Relaxed structures: MgZn3Hg2S2Se4

Superlattices of MgZn3Hg2S2Se4 and MgZn3Hg2Te2Se4 were built with (001) interfaces. Each has n planes of S and then n of Te, and n was varied. Indices refer to the conventional cell of the ordered crystal (Cm). Each stands free: its atoms and lattice relaxed, so the two kinds of layer share one in-plane lattice. The two pure crystals are given unstrained, in the same structure.

MgZn3Hg2S2Se4 (Cm), relaxed in HSE06 (VASP):
{"group": "Cm", "cell": {"a": 21.412, "b": 4.079, "c": 6.719, "beta": 90.05}, "sites": [["Hg", "2a", 0.1155, 0, 0.9981], ["Hg", "2a", 0.3851, 0.5, 0.4981], ["Mg", "2a", 0.2269, 0, 0.5104], ["S", "2a", 0.2305, 0, 0.8815], ["S", "2a", 0.2722, 0.5, 0.3652], ["Se", "2a", 0.0493, 0.5, 0.858], ["Se", "2a", 0.1124, 0, 0.3927], ["Se", "2a", 0.385, 0.5, 0.8921], ["Se", "2a", 0.4497, 0, 0.3569], ["Zn", "2a", 0.056, 0.5, 0.4932], ["Zn", "2a", 0.275, 0.5, 0.0115], ["Zn", "2a", 0.4425, 0, 0.9925]]}

MgZn3Hg2TeSSe4 (Cm), 1 + 1 superlattice, relaxed in PBEsol (VASP):
{"group": "Cm", "cell": {"a": 21.533, "b": 4.128, "c": 6.853, "beta": 90.05}, "sites": [["Hg", "2a", 0.1142, 0, 0.0046], ["Hg", "2a", 0.3928, 0.5, 0.5049], ["Mg", "2a", 0.2151, 0, 0.5338], ["S", "2a", 0.2289, 0, 0.8851], ["Se", "2a", 0.0505, 0.5, 0.8575], ["Se", "2a", 0.1059, 0, 0.3917], ["Se", "2a", 0.3896, 0.5, 0.8911], ["Se", "2a", 0.4524, 0, 0.3533], ["Te", "2a", 0.2739, 0.5, 0.3571], ["Zn", "2a", 0.0543, 0.5, 0.498], ["Zn", "2a", 0.2778, 0.5, 0.9766], ["Zn", "2a", 0.4446, 0, 0.9963]]}

MgZn3Hg2TeSSe4 (Cm), 1 + 1 superlattice, relaxed in r2SCAN (VASP):
{"group": "Cm", "cell": {"a": 21.662, "b": 4.151, "c": 6.892, "beta": 90.22}, "sites": [["Hg", "2a", 0.1141, 0, 0.0082], ["Hg", "2a", 0.3927, 0.5, 0.5037], ["Mg", "2a", 0.2155, 0, 0.5317], ["S", "2a", 0.2288, 0, 0.8812], ["Se", "2a", 0.0502, 0.5, 0.8585], ["Se", "2a", 0.1063, 0, 0.3954], ["Se", "2a", 0.3894, 0.5, 0.891], ["Se", "2a", 0.4529, 0, 0.3526], ["Te", "2a", 0.2735, 0.5, 0.3563], ["Zn", "2a", 0.0543, 0.5, 0.5001], ["Zn", "2a", 0.2778, 0.5, 0.9754], ["Zn", "2a", 0.4445, 0, 0.9958]]}

MgZn3Hg2TeSSe4 (Cm), 2 + 2 superlattice, relaxed in HSE06 (VASP):
{"group": "Cm", "cell": {"a": 21.751, "b": 4.178, "c": 13.738, "beta": 90.17}, "sites": [["Hg", "2a", 0.1076, 0, 0.7512], ["Hg", "2a", 0.1121, 0, 0.2567], ["Hg", "2a", 0.3842, 0.5, 0.9939], ["Hg", "2a", 0.3933, 0.5, 0.5068], ["Mg", "2a", 0.2736, 0.5, 0.7473], ["Mg", "2a", 0.2878, 0.5, 0.2506], ["S", "2a", 0.2221, 0, 0.6925], ["S", "2a", 0.2715, 0.5, 0.928], ["Se", "2a", 0.0479, 0.5, 0.6791], ["Se", "2a", 0.052, 0.5, 0.1807], ["Se", "2a", 0.1089, 0, 0.4511], ["Se", "2a", 0.111, 0, 0.9437], ["Se", "2a", 0.39, 0.5, 0.7008], ["Se", "2a", 0.3971, 0.5, 0.1897], ["Se", "2a", 0.4505, 0, 0.9317], ["Se", "2a", 0.4513, 0, 0.4277], ["Te", "2a", 0.2273, 0, 0.1709], ["Te", "2a", 0.2702, 0.5, 0.4489], ["Zn", "2a", 0.0545, 0.5, 0.4988], ["Zn", "2a", 0.0572, 0.5, 0.0005], ["Zn", "2a", 0.2141, 0, 0.5222], ["Zn", "2a", 0.2237, 0, 0.979], ["Zn", "2a", 0.444, 0, 0.752], ["Zn", "2a", 0.4481, 0, 0.2461]]}

MgZn3Hg2TeSSe4 (Cm), 2 + 2 superlattice, relaxed in PBEsol (VASP):
{"group": "Cm", "cell": {"a": 21.536, "b": 4.147, "c": 13.641, "beta": 90.25}, "sites": [["Hg", "2a", 0.1068, 0, 0.752], ["Hg", "2a", 0.1132, 0, 0.2579], ["Hg", "2a", 0.3833, 0.5, 0.9931], ["Hg", "2a", 0.3931, 0.5, 0.5069], ["Mg", "2a", 0.2733, 0.5, 0.7469], ["Mg", "2a", 0.2892, 0.5, 0.2518], ["S", "2a", 0.2213, 0, 0.6925], ["S", "2a", 0.2703, 0.5, 0.9285], ["Se", "2a", 0.0473, 0.5, 0.6778], ["Se", "2a", 0.0529, 0.5, 0.1803], ["Se", "2a", 0.1084, 0, 0.452], ["Se", "2a", 0.1107, 0, 0.9447], ["Se", "2a", 0.3908, 0.5, 0.7013], ["Se", "2a", 0.399, 0.5, 0.1888], ["Se", "2a", 0.4509, 0, 0.9312], ["Se", "2a", 0.4511, 0, 0.4261], ["Te", "2a", 0.2281, 0, 0.1698], ["Te", "2a", 0.2689, 0.5, 0.4503], ["Zn", "2a", 0.0539, 0.5, 0.4981], ["Zn", "2a", 0.0571, 0.5, 0.0007], ["Zn", "2a", 0.2133, 0, 0.5233], ["Zn", "2a", 0.2235, 0, 0.9788], ["Zn", "2a", 0.4444, 0, 0.7521], ["Zn", "2a", 0.4491, 0, 0.2452]]}

MgZn3Hg2TeSSe4 (Cm), 2 + 2 superlattice, relaxed in r2SCAN (VASP):
{"group": "Cm", "cell": {"a": 21.668, "b": 4.164, "c": 13.727, "beta": 90.15}, "sites": [["Hg", "2a", 0.1063, 0, 0.7526], ["Hg", "2a", 0.113, 0, 0.2578], ["Hg", "2a", 0.3838, 0.5, 0.994], ["Hg", "2a", 0.3931, 0.5, 0.5074], ["Mg", "2a", 0.2733, 0.5, 0.7471], ["Mg", "2a", 0.2882, 0.5, 0.2513], ["S", "2a", 0.2219, 0, 0.6927], ["S", "2a", 0.2705, 0.5, 0.9274], ["Se", "2a", 0.047, 0.5, 0.6771], ["Se", "2a", 0.052, 0.5, 0.1798], ["Se", "2a", 0.1089, 0, 0.4524], ["Se", "2a", 0.1111, 0, 0.9449], ["Se", "2a", 0.3902, 0.5, 0.7018], ["Se", "2a", 0.3978, 0.5, 0.1903], ["Se", "2a", 0.4515, 0, 0.9306], ["Se", "2a", 0.4517, 0, 0.426], ["Te", "2a", 0.2282, 0, 0.1695], ["Te", "2a", 0.2692, 0.5, 0.4494], ["Zn", "2a", 0.0543, 0.5, 0.4976], ["Zn", "2a", 0.0573, 0.5, 0.0009], ["Zn", "2a", 0.2138, 0, 0.524], ["Zn", "2a", 0.2238, 0, 0.9783], ["Zn", "2a", 0.4442, 0, 0.7517], ["Zn", "2a", 0.4485, 0, 0.2456]]}

MgZn3Hg2Te2Se4 (Cm), relaxed in PBEsol (VASP):
{"group": "Cm", "cell": {"a": 22.007, "b": 4.232, "c": 6.947, "beta": 90.33}, "sites": [["Hg", "2a", 0.1074, 0, 0.9939], ["Hg", "2a", 0.3956, 0.5, 0.4829], ["Mg", "2a", 0.2111, 0, 0.5198], ["Se", "2a", 0.048, 0.5, 0.1391], ["Se", "2a", 0.0993, 0, 0.6082], ["Se", "2a", 0.3955, 0.5, 0.1013], ["Se", "2a", 0.4508, 0, 0.6387], ["Te", "2a", 0.2278, 0, 0.1263], ["Te", "2a", 0.2794, 0.5, 0.6387], ["Zn", "2a", 0.0512, 0.5, 0.4954], ["Zn", "2a", 0.2877, 0.5, 0.011], ["Zn", "2a", 0.4462, 0, 0.9945]]}

MgZn3Hg2Te2Se4 (Cm), relaxed in r2SCAN (VASP):
{"group": "Cm", "cell": {"a": 22.107, "b": 4.256, "c": 7.001, "beta": 90.27}, "sites": [["Hg", "2a", 0.1047, 0, 0.5167], ["Hg", "2a", 0.3927, 0.5, 0.0075], ["Mg", "2a", 0.2883, 0.5, 0.482], ["Se", "2a", 0.0488, 0.5, 0.3599], ["Se", "2a", 0.1048, 0, 0.8987], ["Se", "2a", 0.3996, 0.5, 0.3938], ["Se", "2a", 0.4524, 0, 0.8599], ["Te", "2a", 0.2213, 0, 0.3605], ["Te", "2a", 0.2722, 0.5, 0.8727], ["Zn", "2a", 0.0539, 0.5, 0.005], ["Zn", "2a", 0.2124, 0, 0.9891], ["Zn", "2a", 0.4487, 0, 0.5041]]}
